Relaxed structures: CdZnO2

In CdZnO2, one Cd atom in 7 was replaced by Al, Ga or Ag. All runs used one cell of 28 atoms, in which the atoms and the lattice relaxed.

Al substituting for Cd in CdZnO2 (R3m), 1 in 7, relaxed in PBEsol (Quantum ESPRESSO):
{"group": "R3", "cell": {"a": 8.848, "c": 16.612}, "sites": [["Al", "3a", 0, 0, 0.6406], ["Cd", "9b", 0.0468, 0.2417, 0.312], ["Cd", "9b", 0.1421, 0.7166, 0.6465], ["O", "3a", 0, 0, 0.2596], ["O", "3a", 0, 0, 0.7504], ["O", "9b", 0.0488, 0.2393, 0.4438], ["O", "9b", 0.0499, 0.2341, 0.9207], ["O", "9b", 0.1359, 0.7075, 0.7785], ["O", "9b", 0.1714, 0.7078, 0.2668], ["Zn", "3a", 0, 0, 0.1427], ["Zn", "9b", 0.0497, 0.2366, 0.8045], ["Zn", "9b", 0.1478, 0.7141, 0.1462]]}

Ga substituting for Cd in CdZnO2 (R3m), 1 in 7, relaxed in PBEsol (Quantum ESPRESSO):
{"group": "R3", "cell": {"a": 8.865, "c": 16.702}, "sites": [["Cd", "9b", 0.0454, 0.2399, 0.4552], ["Cd", "9b", 0.1431, 0.7158, 0.7896], ["Ga", "3a", 0, 0, 0.784], ["O", "3a", 0, 0, 0.4019], ["O", "3a", 0, 0, 0.8981], ["O", "9b", 0.0483, 0.2387, 0.5864], ["O", "9b", 0.0492, 0.2345, 0.064], ["O", "9b", 0.1373, 0.7086, 0.9209], ["O", "9b", 0.1649, 0.7094, 0.4077], ["Zn", "3a", 0, 0, 0.2858], ["Zn", "9b", 0.0494, 0.238, 0.9484], ["Zn", "9b", 0.1465, 0.7138, 0.2879]]}

Ag substituting for Cd in CdZnO2 (R3m), 1 in 7, spin-polarized, relaxed in PBEsol (Quantum ESPRESSO):
{"group": "R3", "cell": {"a": 8.804, "c": 17.123}, "sites": [["Ag", "3a", 0, 0, 0.9163], ["Cd", "9b", 0.0552, 0.8116, 0.5915], ["Cd", "9b", 0.1447, 0.4224, 0.9257], ["O", "3a", 0, 0, 0.3142], ["O", "3a", 0, 0, 0.79], ["O", "9b", 0.0436, 0.814, 0.9843], ["O", "9b", 0.0464, 0.8089, 0.4638], ["O", "9b", 0.1414, 0.4268, 0.7983], ["O", "9b", 0.1459, 0.4246, 0.3136], ["Zn", "3a", 0, 0, 0.4276], ["Zn", "9b", 0.0472, 0.8111, 0.0966], ["Zn", "9b", 0.1428, 0.4272, 0.4269]]}

Ag substituting for Cd in CdZnO2 (R3m), 1 in 7, spin-polarized, relaxed in r2SCAN (VASP):
{"group": "R3", "cell": {"a": 8.857, "c": 17.211}, "sites": [["Ag", "3a", 0, 0, 0.9164], ["Cd", "9b", 0.0549, 0.8116, 0.5917], ["Cd", "9b", 0.1449, 0.4228, 0.9259], ["O", "3a", 0, 0, 0.3145], ["O", "3a", 0, 0, 0.7897], ["O", "9b", 0.0438, 0.8136, 0.9844], ["O", "9b", 0.0464, 0.8088, 0.4637], ["O", "9b", 0.1414, 0.4268, 0.7983], ["O", "9b", 0.1457, 0.4245, 0.3136], ["Zn", "3a", 0, 0, 0.4277], ["Zn", "9b", 0.0472, 0.8112, 0.0964], ["Zn", "9b", 0.143, 0.4274, 0.4265]]}
